Relaxed structures: Hf2Si

In Hf2Si, one Hf atom in 16 was replaced by Sc, Nb or W. All runs used one cell of 24 atoms, in which the atoms and the lattice relaxed.

Hf2Si (I4/mcm), relaxed in HSE12s:
{"group": "I4/mcm", "cell": {"a": 6.586, "c": 5.18}, "sites": [["Hf", "8h", 0.1565, 0.3435, 0], ["Si", "4a", 0, 0, 0.25]]}

Sc substituting for Hf in Hf2Si (I4/mcm), 1 in 16, relaxed in r2SCAN:
{"group": "Imm2", "cell": {"a": 9.303, "b": 10.342, "c": 9.28}, "sites": [["Hf", "2a", 0, 0, 0.3428], ["Hf", "2b", 0, 0.5, 0.3432], ["Hf", "2b", 0, 0.5, 0.6566], ["Hf", "4c", 0.1556, 0.5, 0.9997], ["Hf", "4c", 0.1571, 0, 0.0009], ["Hf", "4d", 0, 0.2494, 0.1571], ["Hf", "4d", 0, 0.2506, 0.8437], ["Hf", "8e", 0.1566, 0.2508, 0.4994], ["Sc", "2a", 0, 0, 0.6556], ["Si", "8e", 0.2495, 0.3745, 0.2499], ["Si", "8e", 0.2498, 0.125, 0.2504]]}

Sc substituting for Hf in Hf2Si (I4/mcm), 1 in 16, relaxed in PBEsol:
{"group": "Imm2", "cell": {"a": 9.228, "b": 10.289, "c": 9.213}, "sites": [["Hf", "2a", 0, 0, 0.3425], ["Hf", "2b", 0, 0.5, 0.343], ["Hf", "2b", 0, 0.5, 0.6568], ["Hf", "4c", 0.1559, 0.5, 0.9997], ["Hf", "4c", 0.1573, 0, 0.0008], ["Hf", "4d", 0, 0.2494, 0.1572], ["Hf", "4d", 0, 0.2507, 0.8437], ["Hf", "8e", 0.1567, 0.2508, 0.4995], ["Sc", "2a", 0, 0, 0.6559], ["Si", "8e", 0.2497, 0.3746, 0.2499], ["Si", "8e", 0.2498, 0.125, 0.2504]]}

Sc substituting for Hf in Hf2Si (I4/mcm), 1 in 16, relaxed in HSE06:
{"group": "Imm2", "cell": {"a": 9.339, "b": 10.349, "c": 9.312}, "sites": [["Hf", "2a", 0, 0, 0.3433], ["Hf", "2b", 0, 0.5, 0.3434], ["Hf", "2b", 0, 0.5, 0.6562], ["Hf", "4c", 0.1552, 0.5, 0.9997], ["Hf", "4c", 0.1566, 0, 0.0008], ["Hf", "4d", 0, 0.2494, 0.1569], ["Hf", "4d", 0, 0.2506, 0.8439], ["Hf", "8e", 0.1561, 0.2507, 0.4994], ["Sc", "2a", 0, 0, 0.6556], ["Si", "8e", 0.2494, 0.3745, 0.2499], ["Si", "8e", 0.2498, 0.1249, 0.2503]]}

Nb substituting for Hf in Hf2Si (I4/mcm), 1 in 16, relaxed in r2SCAN:
{"group": "Imm2", "cell": {"a": 9.21, "b": 10.337, "c": 9.255}, "sites": [["Hf", "2a", 0, 0, 0.3489], ["Hf", "2b", 0, 0.5, 0.3422], ["Hf", "2b", 0, 0.5, 0.6566], ["Hf", "4c", 0.1566, 0, 0.9997], ["Hf", "4c", 0.1579, 0.5, 0.0001], ["Hf", "4d", 0, 0.2491, 0.8422], ["Hf", "4d", 0, 0.251, 0.1561], ["Hf", "8e", 0.1573, 0.2506, 0.5002], ["Nb", "2a", 0, 0, 0.6592], ["Si", "8e", 0.2472, 0.1233, 0.749], ["Si", "8e", 0.2498, 0.1249, 0.25]]}

Nb substituting for Hf in Hf2Si (I4/mcm), 1 in 16, relaxed in PBEsol:
{"group": "Imm2", "cell": {"a": 9.142, "b": 10.286, "c": 9.188}, "sites": [["Hf", "2a", 0, 0, 0.3493], ["Hf", "2b", 0, 0.5, 0.342], ["Hf", "2b", 0, 0.5, 0.6566], ["Hf", "4c", 0.1567, 0, 0.9997], ["Hf", "4c", 0.1581, 0.5, 0.0001], ["Hf", "4d", 0, 0.2492, 0.8423], ["Hf", "4d", 0, 0.2511, 0.1562], ["Hf", "8e", 0.1575, 0.2506, 0.5001], ["Nb", "2a", 0, 0, 0.6595], ["Si", "8e", 0.2471, 0.1234, 0.749], ["Si", "8e", 0.2497, 0.1249, 0.25]]}

Nb substituting for Hf in Hf2Si (I4/mcm), 1 in 16, relaxed in HSE06:
{"group": "Imm2", "cell": {"a": 9.236, "b": 10.345, "c": 9.285}, "sites": [["Hf", "2a", 0, 0, 0.3495], ["Hf", "2b", 0, 0.5, 0.3426], ["Hf", "2b", 0, 0.5, 0.6564], ["Hf", "4c", 0.1563, 0, 0.9996], ["Hf", "4c", 0.1577, 0.5, 0.0001], ["Hf", "4d", 0, 0.2489, 0.8423], ["Hf", "4d", 0, 0.251, 0.1558], ["Hf", "8e", 0.1571, 0.2507, 0.5003], ["Nb", "2a", 0, 0, 0.659], ["Si", "8e", 0.2468, 0.1232, 0.7489], ["Si", "8e", 0.2498, 0.125, 0.2501]]}

W substituting for Hf in Hf2Si (I4/mcm), 1 in 16, relaxed in r2SCAN:
{"group": "Imm2", "cell": {"a": 9.139, "b": 10.335, "c": 9.235}, "sites": [["Hf", "2a", 0, 0, 0.3526], ["Hf", "2b", 0, 0.5, 0.3408], ["Hf", "2b", 0, 0.5, 0.6563], ["Hf", "4c", 0.1569, 0, 0.9995], ["Hf", "4c", 0.1594, 0.5, 0.0002], ["Hf", "4d", 0, 0.2486, 0.8414], ["Hf", "4d", 0, 0.252, 0.1556], ["Hf", "8e", 0.1583, 0.2508, 0.5003], ["Si", "8e", 0.2448, 0.122, 0.7485], ["Si", "8e", 0.2496, 0.1247, 0.2499], ["W", "2a", 0, 0, 0.6618]]}

W substituting for Hf in Hf2Si (I4/mcm), 1 in 16, relaxed in PBEsol:
{"group": "Imm2", "cell": {"a": 9.072, "b": 10.287, "c": 9.173}, "sites": [["Hf", "2a", 0, 0, 0.353], ["Hf", "2b", 0, 0.5, 0.3407], ["Hf", "2b", 0, 0.5, 0.6562], ["Hf", "4c", 0.157, 0, 0.9994], ["Hf", "4c", 0.1597, 0.5, 0.0002], ["Hf", "4d", 0, 0.2489, 0.8417], ["Hf", "4d", 0, 0.2522, 0.1556], ["Hf", "8e", 0.1582, 0.2507, 0.5003], ["Si", "8e", 0.2448, 0.1223, 0.7485], ["Si", "8e", 0.2495, 0.1247, 0.2498], ["W", "2a", 0, 0, 0.6619]]}

W substituting for Hf in Hf2Si (I4/mcm), 1 in 16, relaxed in HSE06:
{"group": "Imm2", "cell": {"a": 9.165, "b": 10.348, "c": 9.26}, "sites": [["Hf", "2a", 0, 0, 0.353], ["Hf", "2b", 0, 0.5, 0.3411], ["Hf", "2b", 0, 0.5, 0.6562], ["Hf", "4c", 0.1568, 0, 0.9994], ["Hf", "4c", 0.1591, 0.5, 0.0004], ["Hf", "4d", 0, 0.2484, 0.8413], ["Hf", "4d", 0, 0.2519, 0.1553], ["Hf", "8e", 0.1582, 0.2511, 0.5005], ["Si", "8e", 0.2444, 0.1219, 0.7483], ["Si", "8e", 0.2497, 0.1248, 0.25], ["W", "2a", 0, 0, 0.6614]]}

W substituting for Hf in Hf2Si (I4/mcm), 1 in 16, relaxed in HSE12s:
{"group": "Imm2", "cell": {"a": 9.17, "b": 10.356, "c": 9.264}, "sites": [["Hf", "2a", 0, 0, 0.353], ["Hf", "2b", 0, 0.5, 0.3409], ["Hf", "2b", 0, 0.5, 0.6564], ["Hf", "4c", 0.157, 0, 0.9994], ["Hf", "4c", 0.1593, 0.5, 0.0004], ["Hf", "4d", 0, 0.2482, 0.8411], ["Hf", "4d", 0, 0.2519, 0.1555], ["Hf", "8e", 0.1584, 0.251, 0.5005], ["Si", "8e", 0.2443, 0.1218, 0.7483], ["Si", "8e", 0.2498, 0.1248, 0.25], ["W", "2a", 0, 0, 0.6617]]}
